Relaxed structures: Mn3Al4

One point defect at a time was put into Mn3Al4: Al vacancy (next to 8 Al and 6 Mn); Mn vacancy (8-fold site); H interstitial. The perfect cell has 35 atoms. Its lattice was held, and the atoms relaxed.

Mn3Al4 (I4/mmm), spin-polarized, relaxed in PBEsol:
{"group": "I4/mmm", "cell": {"a": 2.934, "c": 20.222}, "sites": [["Al", "4e", 0, 0, 0.1506], ["Al", "4e", 0, 0, 0.4347], ["Mn", "2a", 0, 0, 0], ["Mn", "4e", 0, 0, 0.2824]]}

A neutral Al vacancy (next to 8 Al and 6 Mn) in Mn3Al4 (I4/mmm), 35-atom cell, spin-polarized, relaxed in PBEsol:
{"group": "I4", "cell": {"a": 6.56, "c": 20.222}, "sites": [["Al", "2a", 0, 0, 0.3495], ["Al", "2a", 0, 0, 0.6333], ["Al", "2a", 0, 0, 0.7628], ["Al", "8c", 0.0964, 0.6969, 0.55], ["Al", "8c", 0.0973, 0.7195, 0.1303], ["Al", "8c", 0.0994, 0.7016, 0.8527], ["Al", "8c", 0.1037, 0.6957, 0.2648], ["Mn", "2a", 0, 0, 0.2078], ["Mn", "2a", 0, 0, 0.4835], ["Mn", "2a", 0, 0, 0.9223], ["Mn", "8c", 0.0978, 0.6953, 0.6972], ["Mn", "8c", 0.0989, 0.7, 0.4194], ["Mn", "8c", 0.1009, 0.7037, 0.9836]]}

A neutral Mn vacancy (8-fold site) in Mn3Al4 (I4/mmm), 35-atom cell, spin-polarized, relaxed in PBEsol:
{"group": "I4/m", "cell": {"a": 6.56, "c": 20.222}, "sites": [["Al", "4e", 0, 0, 0.1557], ["Al", "4e", 0, 0, 0.434], ["Al", "16i", 0.0966, 0.6951, 0.3512], ["Al", "16i", 0.1012, 0.7229, 0.0639], ["Mn", "4e", 0, 0, 0.2845], ["Mn", "8h", 0.0819, 0.6916, 0.5], ["Mn", "16i", 0.1019, 0.6991, 0.2187]]}

A neutral H interstitial in Mn3Al4 (I4/mmm), 35-atom cell, spin-polarized, relaxed in PBEsol:
36
Lattice="2.9337 5.8673 0 5.8673 -2.9337 0 -1.4668 4.4005 -10.1108" pbc="T T T"
Mn 1.464 4.422 -10.057
Mn 4.403 4.379 -10.057
Mn 4.4 7.334 -10.108
Mn 1.477 7.382 -10.088
Mn 1.457 10.22 -10.088
H 2.934 4.4 -9.388
Al 0 5.867 -8.757
Al 5.831 5.856 -8.754
Al 2.97 8.813 -8.754
Al 2.93 2.785 -8.711
Al 2.937 6.016 -8.711
Al 4.42 1.441 -7.009
Al 1.47 4.407 -7.041
Al 4.398 4.393 -7.041
Al 4.4 7.334 -6.975
Al 1.448 7.36 -7.009
Mn 0.006 2.939 -5.659
Mn 2.94 2.936 -5.683
Mn 5.867 2.934 -5.668
Mn 2.927 5.865 -5.683
Mn 5.861 5.862 -5.659
Mn 1.467 1.467 -4.355
Mn 4.401 1.473 -4.357
Mn 1.466 4.399 -4.362
Mn 4.401 4.401 -4.362
Mn 7.334 4.394 -4.357
Al 2.939 0.01 -3.006
Al 5.862 -0.01 -3.006
Al 2.934 2.941 -3
Al 5.867 2.934 -3
Al 2.934 5.86 -3
Al 4.396 -1.47 -1.286
Al 7.299 1.447 -1.295
Al 1.467 1.467 -1.278
Al 4.405 1.47 -1.286
Al 4.436 4.42 -1.295
